Relaxed structures: Pb4Sn2SeTe5

In Pb4Sn2SeTe5, one Pb atom in 12 (site 4 of 4) was replaced by Ge, Ag or Au. All runs used one cell of 36 atoms, in which the atoms and the lattice relaxed.

Pb4Sn2SeTe5 (P3m1), relaxed in r2SCAN:
{"group": "P3m1", "cell": {"a": 4.536, "c": 22.46}, "sites": [["Pb", "1a", 0, 0, 0.2422], ["Pb", "1b", "1/3", "2/3", 0.5885], ["Pb", "1c", "2/3", "1/3", 0.4155], ["Pb", "1c", "2/3", "1/3", 0.9255], ["Se", "1c", "2/3", "1/3", 0.1575], ["Sn", "1a", 0, 0, 0.7561], ["Sn", "1b", "1/3", "2/3", 0.0938], ["Te", "1a", 0, 0, 0.0052], ["Te", "1a", 0, 0, 0.4949], ["Te", "1b", "1/3", "2/3", 0.3217], ["Te", "1b", "1/3", "2/3", 0.8311], ["Te", "1c", "2/3", "1/3", 0.6682]]}

Pb4Sn2SeTe5 (P3m1), relaxed in PBEsol:
{"group": "P3m1", "cell": {"a": 4.482, "c": 21.955}, "sites": [["Pb", "1a", 0, 0, 0.7611], ["Pb", "1b", "1/3", "2/3", 0.4148], ["Pb", "1c", "2/3", "1/3", 0.0773], ["Pb", "1c", "2/3", "1/3", 0.5878], ["Se", "1c", "2/3", "1/3", 0.839], ["Sn", "1a", 0, 0, 0.2462], ["Sn", "1b", "1/3", "2/3", 0.9081], ["Te", "1a", 0, 0, 0.5027], ["Te", "1a", 0, 0, 0.9919], ["Te", "1b", "1/3", "2/3", 0.1662], ["Te", "1b", "1/3", "2/3", 0.6758], ["Te", "1c", "2/3", "1/3", 0.3292]]}

Pb4Sn2SeTe5 (P3m1), relaxed in r2SCAN+rVV10:
{"group": "P3m1", "cell": {"a": 4.514, "c": 22.122}, "sites": [["Pb", "1a", 0, 0, 0.2396], ["Pb", "1b", "1/3", "2/3", 0.5859], ["Pb", "1c", "2/3", "1/3", 0.4128], ["Pb", "1c", "2/3", "1/3", 0.9232], ["Se", "1c", "2/3", "1/3", 0.1603], ["Sn", "1a", 0, 0, 0.7543], ["Sn", "1b", "1/3", "2/3", 0.0922], ["Te", "1a", 0, 0, 0.0075], ["Te", "1a", 0, 0, 0.4968], ["Te", "1b", "1/3", "2/3", 0.3237], ["Te", "1b", "1/3", "2/3", 0.8333], ["Te", "1c", "2/3", "1/3", 0.6702]]}

Pb4Sn2SeTe5 (P3m1), relaxed in HSE06:
{"group": "P3m1", "cell": {"a": 4.526, "c": 22.249}, "sites": [["Pb", "1a", 0, 0, 0.2409], ["Pb", "1b", "1/3", "2/3", 0.5866], ["Pb", "1c", "2/3", "1/3", 0.4139], ["Pb", "1c", "2/3", "1/3", 0.9236], ["Se", "1c", "2/3", "1/3", 0.1597], ["Sn", "1a", 0, 0, 0.7546], ["Sn", "1b", "1/3", "2/3", 0.0925], ["Te", "1a", 0, 0, 0.0065], ["Te", "1a", 0, 0, 0.4963], ["Te", "1b", "1/3", "2/3", 0.3236], ["Te", "1b", "1/3", "2/3", 0.8325], ["Te", "1c", "2/3", "1/3", 0.6694]]}

Pb4Sn2SeTe5 (P3m1), relaxed in HISS+SOC:
{"group": "P3m1", "cell": {"a": 4.484, "c": 22.907}, "sites": [["Pb", "1a", 0, 0, 0.2466], ["Pb", "1b", "1/3", "2/3", 0.5921], ["Pb", "1c", "2/3", "1/3", 0.4198], ["Pb", "1c", "2/3", "1/3", 0.9285], ["Se", "1c", "2/3", "1/3", 0.153], ["Sn", "1a", 0, 0, 0.7582], ["Sn", "1b", "1/3", "2/3", 0.0956], ["Te", "1a", 0, 0, 0.0016], ["Te", "1a", 0, 0, 0.4925], ["Te", "1b", "1/3", "2/3", 0.3194], ["Te", "1b", "1/3", "2/3", 0.8274], ["Te", "1c", "2/3", "1/3", 0.6654]]}

Ge substituting for Pb (site 4 of 4) in Pb4Sn2SeTe5 (P3m1), 1 in 12, relaxed in r2SCAN:
{"group": "P31m", "cell": {"a": 7.818, "c": 22.597}, "sites": [["Ge", "1a", 0, 0, 0.938], ["Pb", "1a", 0, 0, 0.417], ["Pb", "2b", "1/3", "2/3", 0.4169], ["Pb", "2b", "1/3", "2/3", 0.9227], ["Pb", "3c", 0, 0.3309, 0.591], ["Pb", "3c", 0, 0.6647, 0.2425], ["Se", "1a", 0, 0, 0.1535], ["Se", "2b", "1/3", "2/3", 0.1544], ["Sn", "3c", 0, 0.333, 0.0924], ["Sn", "3c", 0, 0.6608, 0.7594], ["Te", "1a", 0, 0, 0.6684], ["Te", "2b", "1/3", "2/3", 0.6689], ["Te", "3c", 0, 0.3308, 0.8326], ["Te", "3c", 0, 0.333, 0.32], ["Te", "3c", 0, 0.6668, 0.4943], ["Te", "3c", 0, 0.6851, 0.0003]]}

Ge substituting for Pb (site 4 of 4) in Pb4Sn2SeTe5 (P3m1), 1 in 12, relaxed in PBEsol:
{"group": "P31m", "cell": {"a": 7.73, "c": 21.875}, "sites": [["Ge", "1a", 0, 0, 0.9278], ["Pb", "1a", 0, 0, 0.4135], ["Pb", "2b", "1/3", "2/3", 0.413], ["Pb", "2b", "1/3", "2/3", 0.922], ["Pb", "3c", 0, 0.3306, 0.5879], ["Pb", "3c", 0, 0.6662, 0.2382], ["Se", "1a", 0, 0, 0.1566], ["Se", "2b", "1/3", "2/3", 0.1577], ["Sn", "3c", 0, 0.3356, 0.0892], ["Sn", "3c", 0, 0.6602, 0.7581], ["Te", "1a", 0, 0, 0.6739], ["Te", "2b", "1/3", "2/3", 0.6718], ["Te", "3c", 0, 0.3198, 0.8375], ["Te", "3c", 0, 0.3331, 0.3225], ["Te", "3c", 0, 0.6661, 0.4973], ["Te", "3c", 0, 0.6846, 0.0024]]}

Ge substituting for Pb (site 4 of 4) in Pb4Sn2SeTe5 (P3m1), 1 in 12, relaxed in HSE06:
{"group": "P31m", "cell": {"a": 7.8, "c": 22.388}, "sites": [["Ge", "1a", 0, 0, 0.9352], ["Pb", "1a", 0, 0, 0.4165], ["Pb", "2b", "1/3", "2/3", 0.4159], ["Pb", "2b", "1/3", "2/3", 0.9217], ["Pb", "3c", 0, 0.3304, 0.5901], ["Pb", "3c", 0, 0.6636, 0.2417], ["Se", "1a", 0, 0, 0.1544], ["Se", "2b", "1/3", "2/3", 0.1557], ["Sn", "3c", 0, 0.3319, 0.0914], ["Sn", "3c", 0, 0.6601, 0.7588], ["Te", "1a", 0, 0, 0.6698], ["Te", "2b", "1/3", "2/3", 0.6697], ["Te", "3c", 0, 0.3284, 0.8338], ["Te", "3c", 0, 0.3327, 0.3212], ["Te", "3c", 0, 0.6664, 0.4953], ["Te", "3c", 0, 0.6859, 0.0005]]}

Ge substituting for Pb (site 4 of 4) in Pb4Sn2SeTe5 (P3m1), 1 in 12, relaxed in HISS+SOC:
{"group": "P31m", "cell": {"a": 7.729, "c": 22.953}, "sites": [["Ge", "1a", 0, 0, 0.935], ["Pb", "1a", 0, 0, 0.4207], ["Pb", "2b", "1/3", "2/3", 0.4203], ["Pb", "2b", "1/3", "2/3", 0.9259], ["Pb", "3c", 0, 0.3322, 0.5939], ["Pb", "3c", 0, 0.665, 0.2461], ["Se", "1a", 0, 0, 0.1505], ["Se", "2b", "1/3", "2/3", 0.1511], ["Sn", "3c", 0, 0.3327, 0.0936], ["Sn", "3c", 0, 0.6632, 0.7608], ["Te", "1a", 0, 0, 0.6669], ["Te", "2b", "1/3", "2/3", 0.667], ["Te", "3c", 0, 0.3311, 0.8298], ["Te", "3c", 0, 0.3328, 0.3187], ["Te", "3c", 0, 0.6666, 0.493], ["Te", "3c", 0, 0.6861, 0.9968]]}

Ag substituting for Pb (site 4 of 4) in Pb4Sn2SeTe5 (P3m1), 1 in 12, relaxed in r2SCAN:
{"group": "P31m", "cell": {"a": 7.819, "c": 22.095}, "sites": [["Ag", "1a", 0, 0, 0.9228], ["Pb", "1a", 0, 0, 0.4109], ["Pb", "2b", "1/3", "2/3", 0.4117], ["Pb", "2b", "1/3", "2/3", 0.9222], ["Pb", "3c", 0, 0.3308, 0.5869], ["Pb", "3c", 0, 0.6728, 0.2359], ["Se", "1a", 0, 0, 0.1609], ["Se", "2b", "1/3", "2/3", 0.1585], ["Sn", "3c", 0, 0.3449, 0.0858], ["Sn", "3c", 0, 0.661, 0.7581], ["Te", "1a", 0, 0, 0.6742], ["Te", "2b", "1/3", "2/3", 0.6744], ["Te", "3c", 0, 0.3226, 0.8381], ["Te", "3c", 0, 0.3338, 0.3243], ["Te", "3c", 0, 0.6666, 0.4987], ["Te", "3c", 0, 0.6784, 0.0047]]}

Ag substituting for Pb (site 4 of 4) in Pb4Sn2SeTe5 (P3m1), 1 in 12, relaxed in PBEsol:
{"group": "P31m", "cell": {"a": 7.717, "c": 21.772}, "sites": [["Ag", "1a", 0, 0, 0.9226], ["Pb", "1a", 0, 0, 0.411], ["Pb", "2b", "1/3", "2/3", 0.4114], ["Pb", "2b", "1/3", "2/3", 0.9222], ["Pb", "3c", 0, 0.3303, 0.5871], ["Pb", "3c", 0, 0.6706, 0.2352], ["Se", "1a", 0, 0, 0.1592], ["Se", "2b", "1/3", "2/3", 0.1582], ["Sn", "3c", 0, 0.3432, 0.0858], ["Sn", "3c", 0, 0.659, 0.7587], ["Te", "1a", 0, 0, 0.6757], ["Te", "2b", "1/3", "2/3", 0.6749], ["Te", "3c", 0, 0.318, 0.8395], ["Te", "3c", 0, 0.334, 0.3239], ["Te", "3c", 0, 0.6664, 0.4988], ["Te", "3c", 0, 0.6827, 0.0037]]}

Au substituting for Pb (site 4 of 4) in Pb4Sn2SeTe5 (P3m1), 1 in 12, relaxed in r2SCAN:
36
Lattice="0.0346 7.8428 -0.0516 -6.844 -3.9514 0.1031 -0.2526 -0.1458 22.216" pbc="T T T"
Te -2.344 3.944 0.235
Te 0.017 7.757 0.184
Sn -6.73 1.348 1.94
Sn -4.424 5.256 1.888
Sn -2.142 1.374 1.975
Se -2.428 -1.379 3.652
Se -4.669 2.503 3.652
Se -0.264 2.458 3.651
Pb -2.342 3.902 5.242
Pb -4.565 -0.025 5.277
Pb -6.861 3.828 5.293
Te -0.138 5.118 7.229
Te -4.741 -2.714 7.332
Te -2.447 1.198 7.267
Pb -4.669 2.535 9.137
Pb -0.11 2.547 9.112
Pb -2.366 6.448 9.085
Te -0.172 -0.077 11.111
Te -2.414 3.806 11.111
Te -4.71 -0.109 11.16
Pb -2.443 1.2 12.945
Pb -0.139 5.128 12.968
Pb -4.733 -2.72 13.071
Te -6.928 -1.389 15.012
Te -4.717 2.512 15.027
Te -2.409 6.417 14.975
Sn -4.81 -0.166 16.694
Sn -2.478 3.869 16.833
Sn -6.959 3.726 16.885
Te -4.661 5.07 18.535
Te -7.01 1.236 18.587
Te -2.069 1.416 18.928
Pb -2.379 6.435 20.403
Au -7 -1.431 20.543
Pb -4.687 2.529 20.454
Te -5.164 -0.371 22.168

Au substituting for Pb (site 4 of 4) in Pb4Sn2SeTe5 (P3m1), 1 in 12, relaxed in PBEsol:
36
Lattice="0.0053 7.7282 -0.0246 -6.7008 -3.8687 0.0492 -0.1205 -0.0696 21.8136" pbc="T T T"
Te -0.011 0.016 0.149
Te -2.224 3.85 0.149
Sn -2.199 1.308 1.942
Sn -6.699 1.381 1.893
Sn -4.381 5.103 1.869
Se -2.28 -1.308 3.49
Se -4.506 2.546 3.49
Se -0.166 2.482 3.499
Pb -0.031 -0.014 5.146
Pb -2.26 3.847 5.146
Pb -4.507 -0.024 5.163
Te -4.539 -2.595 7.106
Te -2.318 1.24 7.074
Te -0.049 5.102 7.057
Pb -0.062 2.542 8.961
Pb -4.527 2.551 8.986
Pb -2.282 6.399 8.961
Te -4.521 -0.032 10.892
Te -0.062 -0.028 10.888
Te -2.288 3.827 10.888
Pb -4.559 -2.61 12.837
Pb -2.308 1.245 12.775
Pb -0.072 5.093 12.788
Te -6.721 -1.302 14.74
Te -4.526 2.548 14.726
Te -2.284 6.402 14.702
Sn -4.586 -0.07 16.489
Sn -6.783 3.736 16.581
Sn -2.383 3.853 16.556
Te -4.577 -2.612 18.272
Te -6.784 1.209 18.272
Te -2.001 1.423 18.508
Pb -4.57 2.519 20.12
Pb -2.331 6.378 20.095
Au -6.807 -1.352 20.157
Te -4.915 -0.26 21.749

Au substituting for Pb (site 4 of 4) in Pb4Sn2SeTe5 (P3m1), 1 in 12, relaxed in r2SCAN+rVV10:
36
Lattice="0.0237 7.7825 -0.0402 -6.7754 -3.9118 0.0803 -0.1968 -0.1136 22.0128" pbc="T T T"
Te -2.299 3.902 0.201
Te 0.008 7.73 0.161
Sn -6.723 1.361 1.931
Sn -4.404 5.168 1.891
Sn -2.173 1.338 1.967
Se -2.342 -1.347 3.565
Se -4.582 2.534 3.565
Se -0.231 2.459 3.572
Pb -4.536 -0.027 5.225
Pb -6.796 3.83 5.245
Pb -2.303 3.871 5.205
Te -0.08 5.106 7.132
Te -4.638 -2.646 7.213
Te -2.382 1.217 7.16
Pb -0.086 2.543 9.04
Pb -2.323 6.418 9.029
Pb -4.6 2.539 9.07
Te -4.611 -0.069 11.018
Te -0.113 -0.049 10.99
Te -2.344 3.816 10.99
Pb -2.385 1.216 12.877
Pb -0.109 5.113 12.877
Pb -4.647 -2.673 12.957
Te -2.342 6.408 14.825
Te -6.824 -1.347 14.868
Te -4.618 2.527 14.865
Sn -4.719 -0.132 16.606
Sn -6.891 3.731 16.734
Sn -2.436 3.838 16.694
Te -6.906 1.231 18.416
Te -4.608 5.075 18.375
Te -2.049 1.409 18.708
Au -6.922 -1.404 20.339
Pb -4.657 2.506 20.302
Pb -2.38 6.386 20.262
Te -5.063 -0.33 21.945

Au substituting for Pb (site 4 of 4) in Pb4Sn2SeTe5 (P3m1), 1 in 12, relaxed in HSE06:
36
Lattice="0.0135 7.8269 -0.0421 -6.7986 -3.9252 0.0842 -0.2064 -0.1191 22.0818" pbc="T T T"
Te -2.346 3.938 0.216
Te -0.009 7.74 0.174
Sn -6.753 1.364 1.936
Sn -4.442 5.211 1.894
Sn -2.139 1.374 1.983
Se -2.385 -1.369 3.594
Se -4.638 2.533 3.594
Se -0.222 2.481 3.608
Pb -2.327 3.891 5.227
Pb -0.04 7.78 5.185
Pb -4.536 -0.009 5.258
Te -2.399 1.224 7.204
Te -0.11 5.131 7.169
Te -4.67 -2.672 7.254
Pb -4.633 2.558 9.103
Pb -0.096 2.554 9.069
Pb -2.348 6.45 9.061
Te -0.119 -0.055 11.03
Te -2.367 3.838 11.03
Te -4.642 -0.071 11.065
Pb -2.421 1.212 12.909
Pb -0.12 5.141 12.911
Pb -4.666 -2.685 12.995
Te -6.863 -1.353 14.906
Te -4.636 2.544 14.905
Te -2.361 6.454 14.863
Sn -4.765 -0.142 16.624
Sn -2.443 3.875 16.734
Sn -6.911 3.762 16.776
Te -4.617 5.087 18.413
Te -6.948 1.274 18.455
Te -2.04 1.431 18.767
Au -6.931 -1.392 20.382
Pb -2.416 -1.375 20.353
Pb -4.659 2.509 20.353
Te -5.099 -0.334 22.019
